Magnetic moments of Zr9Fe7Ga14 (Fm-3m)

The starting structure is that of Zr9Co7In14 (Fm-3m), with Co replaced by Fe, and In replaced by Ga.

VASP relaxed the atoms and the lattice in PBE, with PBE PAW potentials (Fe_pv, Ga_d, Zr_sv), a 520 eV cutoff, Gaussian smearing of 0.1 eV and 4×4×4 k-points along the computed cell's own vectors. The spins are collinear and spin–orbit coupling is left out, so no moment has an orbital part. An atom's moment is the part within a sphere round it, so the atoms' moments needn't add up to the cell's.

Computing times, on virtual CPUs of a shared server
Method | k-points | Work | Runs | Total CPU time
PBE (VASP) | 4×4×4 | 1 cell of 30 atoms, relaxed | 4 | 6.9 h
A total includes any relaxation, mostly from another method's geometry, and further runs for band edges, spin states, other properties or references, whose cells and meshes can differ.

The PBE formation energy is against the pure elements, each relaxed by the same method, and has no fitted corrections. In a test on known compounds, such values lay typically 0.05 eV per atom from measured enthalpies, and over 0.18 in one case of ten. It doesn't show whether the crystal is stable against other compounds.

Net spin moment of the 30-atom cell: PBE gives 0.00 μB
Formation energy: PBE gives −0.412 eV/atom
Volume: PBE gives 16.87 Å³ per atom

In PBE the state given has no atom with a moment of 0.1 μB or more, and no gap or one of under 0.1 eV. Its spins started with sizes of 3 μB on Fe. The crystal was first relaxed from a start with parallel spins, and two other patterns of signs were then tried at that geometry. Both ended with much the same moments as the first. An order that wasn't tried may lie lower. The relaxation kept the symmetry of the atoms and their starting spins. Any distortions of under 0.02 Å were then averaged out.

The crystal is cubic, Fm-3m (No. 225), with a = 12.650 Å. These and the sites are of the conventional cell, and the computed one has 30 atoms.

Element | Site | Position | Spin moment in PBE (μB)
Fe | 24e | 0, 0, 0.2357 | 0.00
Fe | 4a | 0, 0, 0 | 0.00
Ga | 48i | 0, 0.1694, 0.3306 | 0.00
Ga | 8c | 1/4, 1/4, 1/4 | 0.00
Zr | 32f | 0.1266, 0.1266, 0.1266 | 0.00
Zr | 4b | 0, 0, 1/2 | 0.00